Crystal record: Ba2Mn3Pd7O14 (C2/m)

The starting structure is that of Ba2Pd7Hg3O14 (C2/m), with Hg replaced by Mn.

VASP relaxed the atoms and the lattice in PBE+U, with PBE PAW potentials (O, Mn_pv, Pd, Ba_sv_GW), a 520 eV cutoff, Gaussian smearing of 0.05 eV, U = 3.9 eV on Mn d and 4×4×2 k-points along the computed cell's own vectors. r2SCAN was run once at that geometry, with no U, from the same starting spins. The spins are collinear and spin–orbit coupling is left out, so no moment has an orbital part. An atom's moment is the part within a sphere round it, so the atoms' moments needn't add up to the cell's. In a test, such moments on V to Ni lay typically 0.2 to 0.4 μB from measured ordered moments. In a test, a search of spin orders like the one below ended with antiparallel spins for three in four known antiferromagnets, and with parallel ones for seven in eight ferromagnets.

Computing times, on virtual CPUs of a shared Intel Xeon server
Method | k-points | Work | Runs | Total CPU time
PBE+U (VASP) | 4×4×2 | 1 cell of 26 atoms, relaxed | 8 | 5.1 h
r2SCAN (VASP) | 4×4×2 | 1 cell of 26 atoms, fixed geometry | 1 | 70 min
A total includes any relaxation, mostly from another method's geometry, and further runs for band edges, spin states, other properties or references, whose cells and meshes can differ.

In a metal, r2SCAN tends to overstate moments. The PBE+U formation energy is against the pure elements, each relaxed by the same method but with no U on Mn. It includes the fitted corrections of Wang et al. (2021) that the Materials Project uses: −0.687 eV for each O and −1.668 eV for each Mn. In a test on known compounds, such values lay typically 0.05 eV per atom from measured enthalpies, and over 0.18 in one case of ten. It doesn't show whether the crystal is stable against other compounds.

The crystal is monoclinic (C2/m). Its 26-atom cell in POSCAR format:
Ba2Mn3Pd7O14
1.0
5.3034 -3.1529 -0.0341
5.3034 3.1529 -0.0341
-0.1447 0 10.8656
O Mn Pd Ba
14 3 7 2
Direct
0.126 0.693 0.1055
0.6868 0.6868 0.0993
0.0109 0.493 0.6877
0.3678 0.3678 0.4957
0.507 0.9891 0.3123
0.0022 0.0022 0.6782
0.9891 0.507 0.3123
0.693 0.126 0.1055
0.874 0.307 0.8945
0.6322 0.6322 0.5043
0.3132 0.3132 0.9007
0.493 0.0109 0.6877
0.9978 0.9978 0.3218
0.307 0.874 0.8945
0.833 0.833 0.7697
0.167 0.167 0.2303
0 0 0.5
0 0 0
0.8327 0.8327 0.2224
0.1673 0.1673 0.7776
0.5 0 0
0 0.5 0.5
0.5 0 0.5
0 0.5 0
0.503 0.503 0.2935
0.497 0.497 0.7065

Spin moments in μB, in the same order of atoms:
PBE+U: 0.02 0.01 0.00 −0.01 0.00 0.02 0.00 0.02 0.02 −0.01 0.01 0.00 0.02 0.02 4.52 4.52 −4.48 0.01 0.04 0.04 0.01 −0.04 −0.04 0.01 0.00 0.00
r2SCAN: 0.03 0.01 0.02 −0.01 0.02 0.01 0.02 0.03 0.03 −0.01 0.01 0.02 0.01 0.03 4.38 4.38 −4.34 0.02 0.07 0.07 0.02 −0.05 −0.05 0.02 0.00 0.00

Net spin moment of the 26-atom cell: PBE+U gives 5.00 μB, r2SCAN gives 5.00 μB
Formation energy: PBE+U gives −1.465 eV/atom
Volume: PBE+U gives 13.97 Å³ per atom

In PBE+U the state given has antiparallel spins that don't cancel, and no gap or one of under 0.1 eV. Its spins started with sizes of 5 μB on Mn. The crystal was first relaxed from a start with parallel spins, and two other patterns of signs were then tried at that geometry. The lower lay 8 meV per atom of Mn below the first state, so it was relaxed in its turn and is the one given. The first had parallel spins, with a net moment of 14.98 μB for this cell. So small a difference leaves the true order open. The relaxation kept the symmetry of the atoms and their starting spins. Any distortions of under 0.02 Å were then averaged out.